Relaxed structures: K2TaNbO6

In K2TaNbO6, one Nb atom in 4 was replaced by Zr, Ru or W. All runs used one cell of 40 atoms, in which the atoms and the lattice relaxed.

Ru substituting for Nb in K2TaNbO6 (P4/mmm), 1 in 4, spin-polarized, relaxed in PBE:
{"group": "I4/mmm", "cell": {"a": 8.026, "c": 16.051}, "sites": [["K", "16m", 0.2485, 0.2485, 0.1236], ["Nb", "2b", 0, 0, 0.5], ["Nb", "4c", 0, 0.5, 0], ["O", "4e", 0, 0, 0.1233], ["O", "4e", 0, 0, 0.3743], ["O", "8g", 0, 0.5, 0.1249], ["O", "8i", 0, 0.248, 0], ["O", "8j", 0, 0.2498, 0.5], ["O", "16n", 0, 0.25, 0.2495], ["Ru", "2a", 0, 0, 0], ["Ta", "4d", 0, 0.5, 0.25], ["Ta", "4e", 0, 0, 0.2494]]}

W substituting for Nb in K2TaNbO6 (P4/mmm), 1 in 4, spin-polarized, relaxed in PBE:
{"group": "I4/mmm", "cell": {"a": 8.033, "c": 16.077}, "sites": [["K", "16m", 0.2498, 0.2498, 0.3753], ["Nb", "2b", 0, 0, 0.5], ["Nb", "4c", 0, 0.5, 0], ["O", "4e", 0, 0, 0.1215], ["O", "4e", 0, 0, 0.374], ["O", "8g", 0, 0.5, 0.1247], ["O", "8i", 0, 0.2438, 0], ["O", "8j", 0, 0.2506, 0.5], ["O", "16n", 0, 0.2497, 0.249], ["Ta", "4d", 0, 0.5, 0.25], ["Ta", "4e", 0, 0, 0.2505], ["W", "2a", 0, 0, 0]]}
